Relaxed structures from a DFT study of Ta on Al's site in AlF3 (R-3c)

They can include metastable forms and reference structures, such as a clean host or a free molecule. Learned potentials proposed many of the starting structures, and made any amorphous part.

A periodic cell (Al37F114Ta, charge +1, atomic moments summing to 0.9 μB), relaxed in r2SCAN:
152
Lattice="0 0 -12.4844 7.326 9.8692 4.1615 12.21 -1.4099 -4.1615" pbc="T T T"
F 12.848 0.09 -15.508
Al 12.223 1.498 -14.492
F 11.197 0.338 -13.554
F 6.318 0.331 -13.526
F 8.76 1.047 -13.534
F 11.745 2.864 -13.496
F 13.631 1.124 -13.446
Ta -0.001 0 -12.481
Al 4.883 0.003 -12.487
Al 9.758 -0.001 -12.473
Al 12.211 4.263 -12.454
F 10.789 -1.056 -11.451
F 3.406 -0.358 -11.46
F 10.193 1.418 -11.457
F 8.329 3.139 -11.459
F 5.888 3.884 -11.464
F 8.328 -0.337 -11.433
F 5.275 1.403 -11.441
F 13.22 3.169 -11.438
F 10.77 3.916 -11.431
F 15.66 3.91 -11.438
F 12.637 5.659 -11.423
F 15.635 7.366 -11.414
F 17.975 8.151 -11.332
Al 4.867 2.831 -10.415
Al 9.759 2.828 -10.413
Al 14.656 2.831 -10.397
Al 12.21 7.066 -10.394
Al 17.007 6.98 -10.317
F 2.041 0.005 -9.362
F 6.873 0.012 -9.387
F 11.802 0.003 -9.365
F 3.86 1.76 -9.367
F 8.745 1.757 -9.372
F 13.652 1.751 -9.358
F 6.299 2.505 -9.384
F 11.198 2.495 -9.385
F 4.441 4.229 -9.365
F 9.329 4.247 -9.373
F 6.31 5.934 -9.392
F 11.172 6.009 -9.362
F 11.773 8.475 -9.364
F 14.2 4.219 -9.344
F 16.056 5.901 -9.324
F 8.706 6.746 -9.335
F 13.631 6.708 -9.345
F 16.641 8.413 -9.299
Al 7.288 1.431 -8.361
Al 2.457 1.425 -8.296
Al 12.203 1.429 -8.347
Al 4.88 5.627 -8.323
Al 9.761 5.643 -8.322
Al 14.611 5.617 -8.287
F 10.725 1.08 -7.356
F 3.461 0.331 -7.284
F 8.262 0.322 -7.321
F 13.228 0.367 -7.278
F 1.023 1.058 -7.277
F 5.876 1.084 -7.3
F 2.882 2.825 -7.258
F 7.747 2.822 -7.303
F 12.607 2.819 -7.281
F 15.634 4.545 -7.263
F 5.9 4.584 -7.278
F 10.763 4.572 -7.276
F 8.334 5.317 -7.283
F 13.187 5.305 -7.263
F 10.194 7.047 -7.253
F 15.058 7.041 -7.278
F 5.303 7.067 -7.285
F 13.195 8.791 -7.277
F 8.303 8.674 -7.13
Al 9.679 0.04 -6.337
Al 7.344 4.231 -6.252
Al 0 0 -6.242
Al 4.896 0.001 -6.242
Al 12.192 4.228 -6.232
Al 14.64 8.458 -6.242
Al 9.856 8.419 -6.147
F 11.231 -0.216 -5.354
F 6.341 -0.332 -5.207
F 4.478 1.418 -5.206
F 9.342 1.412 -5.23
F 14.232 1.392 -5.199
F 11.202 3.143 -5.2
F 6.349 3.155 -5.22
F 3.902 3.915 -5.221
F 8.773 3.887 -5.208
F 13.636 3.876 -5.205
F 6.928 5.64 -5.203
F 11.788 5.637 -5.18
F 16.654 5.634 -5.226
F 13.66 7.376 -5.184
F 18.513 7.401 -5.207
F 6.307 8.092 -5.206
F 11.274 8.137 -5.163
F 16.075 8.129 -5.2
F 8.811 7.379 -5.127
Al 4.925 2.843 -4.197
Al 9.775 2.816 -4.162
Al 14.655 2.832 -4.161
Al 17.079 7.034 -4.188
Al 7.332 7.03 -4.137
Al 12.248 7.029 -4.123
F 2.895 0.046 -3.184
F 3.48 2.559 -3.16
F 7.762 -0.015 -3.12
F 10.83 1.714 -3.148
F 5.904 1.752 -3.139
F 8.363 2.451 -3.122
F 13.226 2.525 -3.091
F 5.336 4.241 -3.14
F 10.207 4.212 -3.111
F 15.095 4.23 -3.118
F 8.337 5.965 -3.099
F 13.237 5.955 -3.1
F 5.883 6.708 -3.126
F 10.79 6.703 -3.112
F 15.676 6.7 -3.117
F 12.663 8.448 -3.096
F 7.734 8.456 -3.119
F 17.495 8.454 -3.122
Al 2.53 1.481 -2.167
Al 7.326 1.393 -2.089
Al 4.88 5.629 -2.087
Al 9.777 5.631 -2.071
Al 14.669 5.629 -2.069
F 1.56 0.309 -1.152
F 3.9 1.093 -1.069
F 6.899 2.8 -1.061
F 8.766 4.543 -1.053
F 11.208 8.796 -1.051
F 3.876 4.55 -1.046
F 13.648 4.575 -1.02
F 6.316 5.29 -1.046
F 11.207 5.321 -1.025
F 16.103 5.305 -1.036
F 9.342 7.042 -1.027
F 14.261 7.057 -1.043
F 16.129 8.817 -1.024
F 8.746 9.516 -1.034
Al 7.325 4.196 -0.03
Al 9.777 8.461 -0.011
Al 14.652 8.456 0.004
F 3.433 3.155 1.037
F 7.791 5.596 1.012
F 5.905 7.336 0.963
F 13.218 8.129 1.042
F 10.776 7.412 1.05
F 8.338 8.121 1.07
Al 7.313 6.961 2.009
F 6.689 8.368 3.025

A periodic cell (Al15F48Ta, charge +2), relaxed in HSE06:
64
Lattice="-4.884 -8.4593 0 -9.768 0 0 -4.884 -2.8198 -8.323" pbc="T T T"
F -14.291 -9.887 -7.276
F -11.13 -8.154 -7.339
F -16.066 -8.059 -7.277
F -13.596 -7.436 -7.279
F -6.908 -5.564 -7.338
F -11.262 -3.203 -7.34
F -9.204 -9.841 -7.233
F -8.74 -7.371 -7.232
F -11.779 -5.663 -7.23
F -13.686 -4.027 -7.233
F -8.78 -3.886 -7.231
F -6.41 -3.052 -7.235
Al -14.65 -8.459 -6.241
Al -9.79 -8.334 -6.154
Al -12.087 -4.272 -6.154
Al -7.421 -4.313 -6.153
F -10.788 -9.528 -5.261
F -5.887 -4.581 -5.262
F -12.62 -2.808 -5.263
F -15.702 -9.482 -5.201
F -13.236 -8.859 -5.203
F -15.009 -7.035 -5.204
F -10.325 -6.984 -5.189
F -8.321 -5.452 -5.189
F -10.65 -4.482 -5.189
F -8.385 -8.757 -5.14
F -13.155 -5.275 -5.138
F -7.755 -2.885 -5.14
Al -14.65 -5.639 -4.162
Al -9.766 -5.64 -4.163
Al -12.208 -1.41 -4.162
Al -7.324 -1.41 -4.162
F -11.776 -8.395 -3.185
F -6.376 -6.004 -3.187
F -11.146 -2.523 -3.185
F -6.912 -8.471 -3.062
F -8.882 -6.798 -3.136
F -13.644 -6.697 -3.064
F -11.211 -5.828 -3.137
F -9.206 -4.295 -3.136
F -4.523 -4.244 -3.122
F -6.295 -2.42 -3.122
F -8.743 -1.752 -3.064
F -3.831 -1.798 -3.125
Al -12.111 -6.966 -2.172
Al -7.445 -7.007 -2.172
Al -9.742 -2.946 -2.172
Al -4.882 -2.82 -2.085
F -13.122 -8.226 -1.091
F -10.752 -7.394 -1.094
F -5.845 -7.252 -1.092
F -7.752 -5.616 -1.095
F -10.791 -3.908 -1.093
F -10.328 -1.438 -1.092
F -8.27 -8.076 -0.985
F -12.624 -5.715 -0.987
F -5.936 -3.844 -1.046
F -3.466 -3.221 -1.048
F -8.401 -3.125 -0.987
F -5.241 -1.393 -1.049
Ta -14.65 -8.459 -0.001
Al -12.207 -4.23 -0.002
Al -7.324 -4.229 -0.001
Al -4.882 0 -0.001

A periodic cell (Al15F48Ta, charge +1, net moment 1 μB), relaxed in HSE06:
64
Lattice="-4.884 -8.4593 0 -9.768 0 0 -4.884 -2.8198 -8.323" pbc="T T T"
F -14.277 -9.891 -7.278
F -11.14 -8.151 -7.34
F -16.071 -8.082 -7.28
F -13.605 -7.435 -7.284
F -6.905 -5.594 -7.326
F -11.257 -3.199 -7.342
F -9.144 -9.78 -7.196
F -8.74 -7.344 -7.243
F -11.777 -5.672 -7.242
F -13.679 -4.042 -7.169
F -8.801 -3.901 -7.239
F -6.445 -3.099 -7.175
Al -14.651 -8.465 -6.247
Al -9.764 -8.383 -6.19
Al -12.128 -4.268 -6.179
Al -7.4 -4.289 -6.179
F -10.79 -9.541 -5.26
F -12.624 -2.807 -5.254
F -15.693 -9.494 -5.211
F -13.235 -8.854 -5.212
F -15.018 -7.043 -5.214
F -10.278 -7.011 -5.201
F -8.323 -5.414 -5.192
F -5.885 -4.59 -5.244
F -10.685 -4.514 -5.203
F -8.369 -8.743 -5.117
F -13.153 -5.294 -5.127
F -7.777 -2.886 -5.121
Al -14.649 -5.644 -4.167
Al -9.765 -5.644 -4.166
Al -12.207 -1.414 -4.167
Al -7.323 -1.414 -4.167
F -11.753 -8.402 -3.212
F -6.378 -5.993 -3.207
F -11.162 -2.545 -3.217
F -6.907 -8.48 -3.081
F -8.845 -6.774 -3.129
F -13.645 -6.698 -3.091
F -11.208 -5.875 -3.141
F -9.253 -4.276 -3.132
F -4.512 -4.244 -3.12
F -6.295 -2.433 -3.122
F -3.837 -1.794 -3.124
F -8.741 -1.746 -3.075
Al -12.132 -6.999 -2.154
Al -7.401 -7.02 -2.155
Al -9.767 -2.903 -2.144
Al -4.879 -2.822 -2.087
F -13.086 -8.189 -1.158
F -5.85 -7.245 -1.165
F -10.729 -7.386 -1.095
F -7.754 -5.616 -1.092
F -10.79 -3.943 -1.091
F -5.925 -3.853 -1.05
F -3.459 -3.205 -1.054
F -10.388 -1.507 -1.139
F -5.253 -1.397 -1.056
F -8.273 -8.089 -0.992
F -12.625 -5.693 -1.008
F -8.39 -3.136 -0.994
Al -12.207 -4.234 -0.006
Al -7.323 -4.234 -0.006
Ta -9.764 -0.003 -0.011
Al -4.881 -0.004 -0.006

A periodic cell (Al15F48Ta, net moment 2 μB), relaxed in HSE06:
64
Lattice="-4.884 -8.4593 0 -9.768 0 0 -4.884 -2.8198 -8.323" pbc="T T T"
F -14.268 -9.882 -7.272
F -16.071 -8.078 -7.272
F -11.151 -8.144 -7.328
F -13.609 -7.42 -7.273
F -6.906 -5.588 -7.328
F -11.243 -3.19 -7.329
F -8.738 -7.321 -7.236
F -11.736 -5.691 -7.236
F -8.825 -3.909 -7.236
F -9.132 -9.758 -7.134
F -13.649 -4.13 -7.134
F -6.519 -3.034 -7.139
Al -14.65 -8.46 -6.245
Al -9.755 -8.4 -6.197
Al -12.162 -4.269 -6.197
Al -7.38 -4.251 -6.198
F -15.691 -9.489 -5.211
F -10.794 -9.539 -5.244
F -13.236 -8.848 -5.213
F -15.018 -7.042 -5.212
F -10.257 -7.016 -5.199
F -8.327 -5.375 -5.198
F -5.873 -4.581 -5.246
F -10.713 -4.526 -5.199
F -12.629 -2.799 -5.244
F -8.364 -8.719 -5.084
F -13.133 -5.313 -5.083
F -7.796 -2.885 -5.086
Al -14.65 -5.64 -4.163
Al -9.766 -5.639 -4.162
Al -12.208 -1.41 -4.162
Al -7.324 -1.41 -4.162
F -11.735 -8.394 -3.239
F -6.399 -5.965 -3.242
F -11.168 -2.561 -3.241
F -6.903 -8.48 -3.082
F -8.819 -6.753 -3.126
F -13.658 -6.698 -3.08
F -11.205 -5.904 -3.126
F -9.275 -4.263 -3.125
F -4.513 -4.237 -3.114
F -6.295 -2.431 -3.113
F -3.841 -1.79 -3.114
F -8.737 -1.741 -3.082
Al -12.152 -7.029 -2.127
Al -7.369 -7.011 -2.128
Al -9.777 -2.878 -2.128
Al -4.882 -2.819 -2.08
F -13.013 -8.245 -1.186
F -5.883 -7.149 -1.191
F -10.4 -1.52 -1.19
F -10.706 -7.37 -1.089
F -7.795 -5.589 -1.089
F -10.794 -3.958 -1.089
F -5.922 -3.86 -1.053
F -3.46 -3.201 -1.053
F -5.264 -1.397 -1.054
F -8.289 -8.089 -0.996
F -12.626 -5.691 -0.997
F -8.38 -3.135 -0.998
Al -12.208 -4.229 -0.001
Al -7.324 -4.23 -0.001
Ta -9.766 -0.002 -0.005
Al -4.882 0 -0.001

A periodic cell (Al15F48Ta, charge +2), relaxed in DD-RSH-CAM:
64
Lattice="-4.884 -8.4593 0 -9.768 0 0 -4.884 -2.8198 -8.323" pbc="T T T"
F -11.062 -8.062 -7.361
F -7.022 -5.551 -7.361
F -11.216 -3.309 -7.363
F -14.435 -9.886 -7.279
F -15.993 -7.935 -7.28
F -13.525 -7.561 -7.283
F -9.309 -9.835 -7.23
F -8.67 -7.466 -7.209
F -11.897 -5.678 -7.207
F -13.628 -3.938 -7.231
F -8.733 -3.777 -7.208
F -6.362 -3.147 -7.232
Al -14.65 -8.459 -6.242
Al -9.786 -8.335 -6.154
Al -12.09 -4.274 -6.155
Al -7.421 -4.309 -6.154
F -10.862 -9.441 -5.284
F -5.925 -4.688 -5.285
F -12.508 -2.788 -5.286
F -15.774 -9.356 -5.203
F -13.309 -8.985 -5.206
F -14.863 -7.034 -5.207
F -10.226 -6.987 -5.187
F -8.368 -5.363 -5.185
F -10.703 -4.567 -5.187
F -8.459 -8.855 -5.119
F -13.204 -5.161 -5.117
F -7.633 -2.899 -5.119
Al -14.65 -5.639 -4.163
Al -9.766 -5.639 -4.163
Al -12.208 -1.41 -4.163
Al -7.324 -1.41 -4.163
F -11.899 -8.38 -3.206
F -6.328 -6.118 -3.209
F -11.073 -2.423 -3.207
F -8.829 -6.712 -3.138
F -11.164 -5.916 -3.14
F -9.306 -4.292 -3.138
F -4.669 -4.245 -3.118
F -6.223 -2.294 -3.119
F -3.757 -1.923 -3.122
F -7.023 -8.491 -3.039
F -13.606 -6.591 -3.041
F -8.67 -1.839 -3.042
Al -12.11 -6.97 -2.171
Al -7.442 -7.005 -2.171
Al -9.746 -2.944 -2.171
Al -4.882 -2.82 -2.084
F -13.17 -8.133 -1.093
F -10.798 -7.502 -1.117
F -5.903 -7.341 -1.095
F -7.635 -5.602 -1.118
F -10.862 -3.813 -1.116
F -10.223 -1.444 -1.095
F -8.316 -7.97 -0.962
F -12.509 -5.728 -0.965
F -6.007 -3.719 -1.043
F -3.538 -3.344 -1.045
F -8.47 -3.218 -0.964
F -5.097 -1.393 -1.046
Al -12.208 -4.23 -0.001
Al -7.324 -4.23 -0.001
Ta -9.765 -0.001 -0.001
Al -4.882 0 -0.001

A periodic cell (Al15F48Ta, charge +1, net moment 1 μB), relaxed in DD-RSH-CAM:
64
Lattice="-4.884 -8.4593 0 -9.768 0 0 -4.884 -2.8198 -8.323" pbc="T T T"
F -11.069 -8.053 -7.358
F -11.209 -3.305 -7.362
F -14.421 -9.89 -7.279
F -15.997 -7.957 -7.283
F -13.534 -7.559 -7.289
F -7.022 -5.58 -7.35
F -9.234 -9.781 -7.182
F -8.668 -7.436 -7.215
F -11.896 -5.686 -7.218
F -8.761 -3.798 -7.214
F -6.407 -3.18 -7.168
F -13.629 -3.942 -7.15
Al -14.649 -8.465 -6.247
Al -9.763 -8.382 -6.185
Al -12.132 -4.269 -6.177
Al -7.399 -4.284 -6.179
F -10.859 -9.449 -5.276
F -5.931 -4.7 -5.262
F -12.5 -2.79 -5.269
F -15.765 -9.366 -5.21
F -13.306 -8.978 -5.214
F -14.871 -7.041 -5.219
F -10.182 -7.013 -5.197
F -8.371 -5.328 -5.193
F -10.737 -4.599 -5.203
F -8.44 -8.837 -5.096
F -13.196 -5.184 -5.1
F -7.664 -2.902 -5.096
Al -14.649 -5.644 -4.167
Al -9.765 -5.644 -4.167
Al -12.207 -1.414 -4.167
Al -7.323 -1.415 -4.168
F -11.867 -8.386 -3.238
F -6.334 -6.104 -3.234
F -11.09 -2.45 -3.238
F -7.03 -8.498 -3.065
F -8.794 -6.689 -3.132
F -13.6 -6.588 -3.072
F -11.159 -5.96 -3.142
F -9.348 -4.275 -3.137
F -4.66 -4.247 -3.115
F -6.225 -2.308 -3.119
F -3.765 -1.921 -3.123
F -8.67 -1.838 -3.057
Al -12.131 -7.003 -2.156
Al -7.398 -7.019 -2.156
Al -9.768 -2.906 -2.15
Al -4.881 -2.823 -2.087
F -13.124 -8.108 -1.166
F -5.901 -7.346 -1.185
F -10.294 -1.504 -1.153
F -10.77 -7.491 -1.121
F -7.636 -5.602 -1.117
F -10.862 -3.851 -1.119
F -3.533 -3.33 -1.051
F -5.109 -1.397 -1.054
F -8.322 -7.984 -0.973
F -12.508 -5.708 -0.984
F -5.997 -3.727 -1.045
F -8.461 -3.234 -0.976
Al -12.207 -4.234 -0.006
Al -7.324 -4.234 -0.006
Ta -9.767 -0.002 -0.002
Al -4.881 -0.004 -0.005

A periodic cell (Al15F48Ta, net moment 2 μB), relaxed in DD-RSH-CAM:
64
Lattice="-4.884 -8.4593 0 -9.768 0 0 -4.884 -2.8198 -8.323" pbc="T T T"
Ta -9.766 -11.277 -8.319
F -11.202 -3.289 -7.352
F -14.409 -9.879 -7.277
F -11.086 -8.058 -7.348
F -15.999 -7.96 -7.277
F -13.543 -7.542 -7.278
F -7.014 -5.575 -7.347
F -8.668 -7.403 -7.208
F -11.841 -5.71 -7.206
F -8.791 -3.808 -7.205
F -9.225 -9.768 -7.105
F -13.61 -4.044 -7.104
F -6.463 -3.112 -7.109
Al -14.649 -8.46 -6.244
Al -9.756 -8.399 -6.19
Al -12.16 -4.269 -6.189
Al -7.382 -4.252 -6.188
F -10.867 -9.447 -5.261
F -5.918 -4.69 -5.261
F -12.511 -2.782 -5.26
F -15.76 -9.365 -5.211
F -13.308 -8.97 -5.213
F -14.876 -7.043 -5.213
F -10.168 -7.016 -5.195
F -8.371 -5.299 -5.192
F -10.757 -4.602 -5.194
F -8.43 -8.805 -5.06
F -13.175 -5.212 -5.058
F -7.69 -2.899 -5.061
Al -14.65 -5.639 -4.163
Al -9.766 -5.64 -4.163
Al -12.208 -1.41 -4.163
Al -7.324 -1.41 -4.163
F -11.842 -8.38 -3.264
F -6.357 -6.067 -3.268
F -11.101 -2.473 -3.265
F -7.02 -8.497 -3.065
F -8.775 -6.678 -3.132
F -13.614 -6.59 -3.065
F -11.16 -5.981 -3.134
F -9.364 -4.263 -3.131
F -4.655 -4.237 -3.112
F -6.224 -2.309 -3.111
F -3.771 -1.914 -3.114
F -8.664 -1.832 -3.064
Al -12.149 -7.027 -2.137
Al -7.372 -7.01 -2.137
Al -9.776 -2.881 -2.137
Al -4.882 -2.82 -2.081
F -13.069 -8.168 -1.217
F -5.922 -7.236 -1.221
F -10.305 -1.511 -1.221
F -10.741 -7.471 -1.12
F -7.691 -5.569 -1.119
F -10.864 -3.875 -1.117
F -8.329 -7.991 -0.974
F -12.517 -5.704 -0.979
F -5.989 -3.737 -1.047
F -3.532 -3.319 -1.049
F -8.446 -3.221 -0.977
F -5.123 -1.401 -1.049
Al -12.208 -4.23 -0.001
Al -7.324 -4.23 -0.001
Al -4.882 0 -0.001

A periodic cell (Al15F48Ta, charge -1, net moment 1 μB), relaxed in HSE06:
64
Lattice="-4.884 -8.4593 0 -9.768 0 0 -4.884 -2.8198 -8.323" pbc="T T T"
Al -12.224 -7.1 -8.322
F -14.27 -9.912 -7.305
F -16.088 -8.108 -7.274
F -13.654 -7.439 -7.276
F -11.816 -5.69 -7.283
F -6.927 -5.622 -7.327
F -13.68 -3.961 -7.296
F -8.844 -3.944 -7.252
F -11.244 -3.19 -7.292
F -6.514 -3.098 -7.255
F -11.21 -8.106 -7.197
F -8.733 -7.373 -7.249
F -9.207 -9.846 -7.053
Al -14.672 -8.505 -6.255
Al -12.287 -4.265 -6.283
Al -9.748 -8.434 -6.185
Al -7.38 -4.256 -6.242
F -15.696 -9.583 -5.255
F -10.803 -9.56 -5.213
F -13.252 -8.866 -5.218
F -15.069 -7.099 -5.21
F -10.19 -7.062 -5.16
F -13.263 -5.319 -5.203
F -8.342 -5.35 -5.223
F -10.808 -4.627 -5.215
F -5.934 -4.613 -5.228
F -12.657 -2.855 -5.208
F -7.791 -2.871 -5.159
F -8.356 -8.771 -5.11
Al -4.918 -5.679 -4.165
Al -12.23 -1.468 -4.179
Al -7.331 -1.434 -4.174
Al -9.723 -5.666 -4.14
F -6.915 -8.553 -3.19
F -11.728 -8.447 -3.228
F -13.566 -6.699 -3.193
F -9.317 -4.228 -3.152
F -11.187 -2.554 -3.179
F -8.705 -6.704 -3.095
F -6.305 -6.059 -3.143
F -11.148 -5.967 -3.123
F -4.518 -4.259 -3.133
F -6.329 -2.493 -3.136
F -8.747 -1.757 -3.112
F -3.882 -1.828 -3.115
Al -12.153 -7.054 -2.152
Al -9.769 -2.853 -2.106
Al -4.918 -2.862 -2.083
Al -7.194 -7.217 -1.958
F -13.119 -8.23 -1.26
F -8.486 -8.239 -1.103
F -10.794 -7.446 -1.062
F -12.475 -5.658 -1.065
F -3.488 -3.225 -1.05
F -10.259 -1.468 -1.108
F -7.739 -5.695 -0.991
F -10.781 -3.891 -1.05
F -5.954 -3.873 -1.048
F -8.371 -3.209 -1.04
F -5.369 -1.481 -1.032
F -5.016 -6.22 -0.823
Ta -5.162 -8.052 -0.339
Al -12.211 -4.247 -0.01
Al -4.94 -0.06 -0.008

A periodic cell (Al15F48Ta, charge -2, net moment 2 μB), relaxed in HSE06:
64
Lattice="-4.884 -8.4593 0 -9.768 0 0 -4.884 -2.8198 -8.323" pbc="T T T"
F -14.262 -9.909 -7.305
F -16.089 -8.115 -7.266
F -13.658 -7.43 -7.264
F -11.812 -5.684 -7.29
F -6.932 -5.645 -7.31
F -13.674 -3.976 -7.282
F -11.237 -3.182 -7.296
F -11.21 -8.076 -7.216
F -8.732 -7.359 -7.248
F -8.853 -3.949 -7.247
F -6.506 -3.14 -7.179
F -9.148 -9.836 -7.033
Al -14.672 -8.507 -6.255
Al -12.291 -4.26 -6.288
Al -9.758 -8.453 -6.219
Al -7.379 -4.262 -6.23
F -15.702 -9.589 -5.268
F -10.827 -9.566 -5.233
F -13.261 -8.871 -5.214
F -15.067 -7.107 -5.208
F -10.2 -7.064 -5.185
F -8.353 -5.353 -5.225
F -13.261 -5.319 -5.196
F -10.811 -4.627 -5.225
F -5.94 -4.63 -5.204
F -12.661 -2.851 -5.208
F -8.382 -8.759 -5.093
F -7.822 -2.885 -5.12
Al -12.242 -1.456 -4.183
Al -7.337 -1.434 -4.168
Al -9.727 -5.678 -4.137
Al -4.918 -5.689 -4.147
F -6.93 -8.544 -3.22
F -11.71 -8.445 -3.245
F -13.55 -6.712 -3.216
F -6.328 -6.033 -3.164
F -9.335 -4.218 -3.153
F -11.199 -2.568 -3.207
F -8.734 -6.701 -3.107
F -11.17 -5.963 -3.147
F -4.505 -4.258 -3.131
F -6.326 -2.494 -3.138
F -3.888 -1.832 -3.112
F -8.751 -1.739 -3.093
Al -12.15 -7.053 -2.141
Al -4.916 -2.868 -2.08
Al -9.792 -2.837 -2.092
Al -7.121 -7.226 -1.885
F -13.03 -8.201 -1.221
F -8.495 -8.271 -1.121
F -10.74 -7.415 -1.082
F -12.409 -5.637 -1.078
F -5.966 -3.866 -1.06
F -10.381 -1.542 -1.103
F -7.802 -5.639 -1.026
F -10.769 -3.926 -1.045
F -8.376 -3.18 -1.034
F -3.483 -3.221 -1.049
F -5.381 -1.489 -1.029
F -4.894 -6.176 -0.898
Ta -5.177 -8.078 -0.314
Al -12.211 -4.251 -0.008
Al -7.35 -4.279 -0.011
Al -4.932 -0.056 -0.018

A periodic cell (Al15F48Ta, charge -1, net moment 1 μB), relaxed in DD-RSH-CAM:
64
Lattice="-4.884 -8.4593 0 -9.768 0 0 -4.884 -2.8198 -8.323" pbc="T T T"
Al -12.219 -7.104 -8.321
F -14.403 -9.906 -7.303
F -16.02 -8.001 -7.283
F -13.586 -7.551 -7.273
F -11.925 -5.695 -7.283
F -7.051 -5.629 -7.338
F -13.61 -3.871 -7.292
F -8.779 -3.829 -7.253
F -11.179 -3.3 -7.298
F -6.434 -3.198 -7.25
F -11.148 -8.008 -7.207
F -8.672 -7.481 -7.225
F -9.363 -9.865 -7.02
Al -14.673 -8.503 -6.254
Al -12.277 -4.265 -6.279
Al -9.761 -8.431 -6.175
Al -7.373 -4.257 -6.247
F -15.764 -9.461 -5.248
F -10.873 -9.453 -5.211
F -13.321 -8.981 -5.216
F -14.942 -7.099 -5.213
F -10.089 -7.059 -5.15
F -13.315 -5.216 -5.2
F -8.409 -5.247 -5.23
F -10.864 -4.717 -5.207
F -5.99 -4.73 -5.238
F -12.537 -2.845 -5.219
F -8.427 -8.873 -5.1
F -7.666 -2.878 -5.15
Al -4.914 -5.68 -4.171
Al -12.234 -1.462 -4.175
Al -7.332 -1.433 -4.17
Al -9.726 -5.661 -4.138
F -11.833 -8.428 -3.258
F -7.058 -8.541 -3.173
F -13.512 -6.585 -3.192
F -6.25 -6.161 -3.159
F -9.429 -4.226 -3.154
F -11.122 -2.44 -3.188
F -8.648 -6.603 -3.101
F -11.089 -6.056 -3.103
F -4.648 -4.259 -3.144
F -6.262 -2.377 -3.124
F -8.68 -1.856 -3.1
F -3.812 -1.943 -3.106
Al -12.161 -7.059 -2.158
Al -9.773 -2.855 -2.104
Al -4.915 -2.875 -2.082
Al -7.196 -7.204 -1.968
F -13.184 -8.184 -1.329
F -8.524 -8.086 -1.084
F -10.864 -7.563 -1.07
F -10.867 -3.802 -1.074
F -6.014 -3.789 -1.054
F -3.555 -3.355 -1.051
F -10.147 -1.461 -1.123
F -12.394 -5.694 -1.038
F -7.631 -5.691 -0.998
F -8.44 -3.319 -1.031
F -5.215 -1.486 -1.028
F -4.986 -6.229 -0.806
Ta -5.167 -8.067 -0.334
Al -12.224 -4.265 -0.011
Al -4.934 -0.054 -0.011

A periodic cell (Al15F48Ta, charge -2, net moment 2 μB), relaxed in DD-RSH-CAM:
64
Lattice="-4.884 -8.4593 0 -9.768 0 0 -4.884 -2.8198 -8.323" pbc="T T T"
F -14.395 -9.904 -7.303
F -16.02 -8.002 -7.275
F -13.587 -7.545 -7.265
F -11.922 -5.697 -7.284
F -7.05 -5.643 -7.332
F -13.601 -3.886 -7.274
F -8.782 -3.83 -7.252
F -11.172 -3.295 -7.299
F -11.149 -7.994 -7.224
F -8.666 -7.462 -7.216
F -6.412 -3.226 -7.153
F -9.304 -9.859 -6.986
Al -14.674 -8.503 -6.255
Al -12.278 -4.264 -6.278
Al -9.769 -8.443 -6.202
Al -7.374 -4.263 -6.235
F -15.772 -9.467 -5.265
F -10.896 -9.458 -5.226
F -13.332 -8.985 -5.211
F -14.942 -7.103 -5.213
F -10.112 -7.06 -5.175
F -8.423 -5.254 -5.24
F -13.316 -5.219 -5.193
F -10.864 -4.71 -5.212
F -5.998 -4.746 -5.214
F -12.543 -2.84 -5.218
F -8.45 -8.857 -5.079
F -7.7 -2.893 -5.112
Al -4.918 -5.688 -4.152
Al -2.476 -1.451 -4.176
Al -7.338 -1.434 -4.165
Al -9.731 -5.674 -4.138
F -11.822 -8.428 -3.268
F -7.065 -8.533 -3.205
F -13.506 -6.6 -3.215
F -6.276 -6.134 -3.184
F -9.438 -4.222 -3.158
F -11.131 -2.458 -3.219
F -8.682 -6.611 -3.124
F -11.112 -6.054 -3.128
F -4.633 -4.254 -3.146
F -6.258 -2.377 -3.127
F -3.818 -1.941 -3.1
F -8.685 -1.846 -3.089
Al -12.169 -7.052 -2.146
Al -9.79 -2.851 -2.096
Al -4.913 -2.881 -2.078
Al -7.119 -7.224 -1.898
F -13.106 -8.173 -1.302
F -8.544 -8.108 -1.109
F -10.829 -7.539 -1.084
F -10.86 -3.839 -1.073
F -6.021 -3.78 -1.063
F -10.235 -1.53 -1.123
F -12.33 -5.674 -1.048
F -7.693 -5.645 -1.034
F -8.441 -3.299 -1.026
F -3.549 -3.343 -1.049
F -5.23 -1.493 -1.026
F -4.868 -6.165 -0.87
Ta -5.177 -8.067 -0.319
Al -12.227 -4.269 -0.012
Al -7.338 -4.29 -0.011
Al -4.927 -0.05 -0.021
